Relaxed structures: InP

Films of InP with (11-20) faces were cut to different thicknesses. Each has the bulk's composition, and bare surfaces. The in-plane lattice was held at the bulk's, and all atoms relaxed.

The (11-20) surface of InP (P63mc), 4.1 Å film, relaxed in r2SCAN (VASP):
8
Lattice="6.842 0 0 0 7.2192 0 0 0 15.073" pbc="T T F"
P 5.865 1.154 6.292
P 2.444 6.065 6.292
In 3.543 0.907 7.182
In 0.122 6.313 7.182
In 0.122 2.703 7.891
In 3.543 4.516 7.891
P 2.444 2.456 8.781
P 5.865 4.763 8.781

The (11-20) surface of InP (P63mc), 4.1 Å film, relaxed in PBEsol (GPAW):
8
Lattice="6.7957 0 0 0 7.1769 0 0 0 15.073" pbc="T T F"
P 5.825 1.137 6.273
P 2.427 6.04 6.273
In 3.52 0.908 7.198
In 0.122 6.269 7.198
In 0.122 2.68 7.875
In 3.52 4.497 7.875
P 2.427 2.452 8.8
P 5.825 4.725 8.8

The (11-20) surface of InP (P63mc), 6.2 Å film, relaxed in r2SCAN (VASP):
12
Lattice="6.842 0 0 0 7.2192 0 0 0 17.146" pbc="T T F"
P 5.958 1.362 6.293
P 2.537 5.857 6.293
In 3.577 0.848 6.834
In 0.156 6.371 6.834
P 2.464 2.388 8.573
In 6.688 2.361 8.573
P 5.885 4.831 8.573
In 3.267 4.858 8.573
In 3.577 0.848 10.312
In 0.156 6.371 10.312
P 5.958 1.362 10.853
P 2.537 5.857 10.853

The (11-20) surface of InP (P63mc), 6.2 Å film, relaxed in PBEsol (GPAW):
12
Lattice="6.7957 0 0 0 7.1769 0 0 0 17.146" pbc="T T F"
P 5.922 1.366 6.289
P 2.524 5.811 6.289
In 3.555 0.836 6.857
In 0.157 6.341 6.857
In 6.636 2.333 8.573
P 2.442 2.381 8.573
In 3.238 4.844 8.573
P 5.84 4.796 8.573
In 3.555 0.836 10.289
In 0.157 6.341 10.289
P 5.922 1.366 10.857
P 2.524 5.811 10.857

The (11-20) surface of InP (P63mc), 8.3 Å film, relaxed in r2SCAN (VASP):
16
Lattice="6.842 0 0 0 7.2192 0 0 0 19.219" pbc="T T F"
P 5.967 1.314 6.278
P 2.546 5.905 6.278
In 3.614 0.842 6.953
In 0.193 6.378 6.953
In 6.746 2.393 8.451
In 3.325 4.826 8.451
P 2.488 2.4 8.6
P 5.909 4.819 8.6
P 5.909 1.21 10.619
P 2.488 6.009 10.619
In 3.325 1.216 10.768
In 6.746 6.003 10.768
In 0.193 2.768 12.266
In 3.614 4.451 12.266
P 2.546 2.296 12.941
P 5.967 4.924 12.941

The (11-20) surface of InP (P63mc), 8.3 Å film, relaxed in PBEsol (GPAW):
16
Lattice="6.7957 0 0 0 7.1769 0 0 0 19.219" pbc="T T F"
P 5.931 1.314 6.28
P 2.533 5.863 6.28
In 3.595 0.828 6.985
In 0.197 6.349 6.985
In 6.695 2.37 8.461
In 3.297 4.807 8.461
P 2.467 2.392 8.608
P 5.865 4.785 8.608
P 5.865 1.197 10.611
P 2.467 5.98 10.611
In 3.297 1.219 10.758
In 6.695 5.958 10.758
In 0.197 2.761 12.234
In 3.595 4.416 12.234
P 2.533 2.274 12.939
P 5.931 4.903 12.939
